Relaxed structures: Ta3TeSe5

In Ta3TeSe5, every Ta atom was replaced by V or Nb. Each began in the structure of Ta3TeSe5, and the atoms and the lattice relaxed within its symmetry.

V3TeSe5 (Cm), relaxed in rVV10:
{"group": "Cm", "cell": {"a": 13.718, "b": 3.409, "c": 8.72, "beta": 110.06}, "sites": [["Se", "2a", 0.0134, 0, 0.2975], ["Se", "2a", 0.1448, 0.5, 0.0157], ["Se", "2a", 0.2893, 0, 0.3828], ["Se", "2a", 0.3639, 0, 0.9829], ["Se", "2a", 0.4858, 0.5, 0.695], ["Te", "2a", 0.1936, 0.5, 0.6304], ["V", "2a", 0.005, 0, 0.9984], ["V", "2a", 0.1409, 0.5, 0.2875], ["V", "2a", 0.3631, 0, 0.7097]]}

Nb3TeSe5 (Cm), relaxed in r2SCAN+D3(BJ):
{"group": "Cm", "cell": {"a": 13.883, "b": 3.502, "c": 8.918, "beta": 109.53}, "sites": [["Nb", "2a", 0.0052, 0, 0.999], ["Nb", "2a", 0.1432, 0.5, 0.2895], ["Nb", "2a", 0.3605, 0, 0.7072], ["Se", "2a", 0.0123, 0, 0.3016], ["Se", "2a", 0.1477, 0.5, 0.0114], ["Se", "2a", 0.2932, 0, 0.3804], ["Se", "2a", 0.3608, 0, 0.9856], ["Se", "2a", 0.4879, 0.5, 0.6916], ["Te", "2a", 0.1891, 0.5, 0.6337]]}

Nb3TeSe5 (Cm), relaxed in rVV10:
{"group": "Cm", "cell": {"a": 14.088, "b": 3.531, "c": 9.043, "beta": 109.39}, "sites": [["Nb", "2a", 0.0046, 0, 0.9982], ["Nb", "2a", 0.1424, 0.5, 0.2878], ["Nb", "2a", 0.3615, 0, 0.7095], ["Se", "2a", 0.0108, 0, 0.302], ["Se", "2a", 0.1489, 0.5, 0.0108], ["Se", "2a", 0.2935, 0, 0.3808], ["Se", "2a", 0.3596, 0, 0.9872], ["Se", "2a", 0.4893, 0.5, 0.6906], ["Te", "2a", 0.1895, 0.5, 0.6331]]}

V3TeSe5 (Cm), held on the lattice of Ta3TeSe5, spin-polarized, relaxed in r2SCAN+D3(BJ):
{"group": "Cm", "cell": {"a": 14.024, "b": 3.49, "c": 8.967, "beta": 110.47}, "sites": [["Se", "2a", 0.0232, 0, 0.2878], ["Se", "2a", 0.1408, 0.5, 0.0273], ["Se", "2a", 0.2912, 0, 0.387], ["Se", "2a", 0.3666, 0, 0.97], ["Se", "2a", 0.4771, 0.5, 0.7032], ["Te", "2a", 0.191, 0.5, 0.6303], ["V", "2a", 0.0039, 0, 0.9982], ["V", "2a", 0.1528, 0.5, 0.2995], ["V", "2a", 0.3535, 0, 0.6967]]}

V3TeSe5 (Cm), held on the lattice of Ta3TeSe5, spin-polarized, relaxed in rVV10:
{"group": "Cm", "cell": {"a": 14.194, "b": 3.521, "c": 9.079, "beta": 110.19}, "sites": [["Se", "2a", 0.023, 0, 0.2885], ["Se", "2a", 0.1409, 0.5, 0.026], ["Se", "2a", 0.2924, 0, 0.3858], ["Se", "2a", 0.3663, 0, 0.9708], ["Se", "2a", 0.4771, 0.5, 0.7025], ["Te", "2a", 0.1897, 0.5, 0.6314], ["V", "2a", 0.004, 0, 0.9988], ["V", "2a", 0.1535, 0.5, 0.2993], ["V", "2a", 0.3531, 0, 0.6968]]}
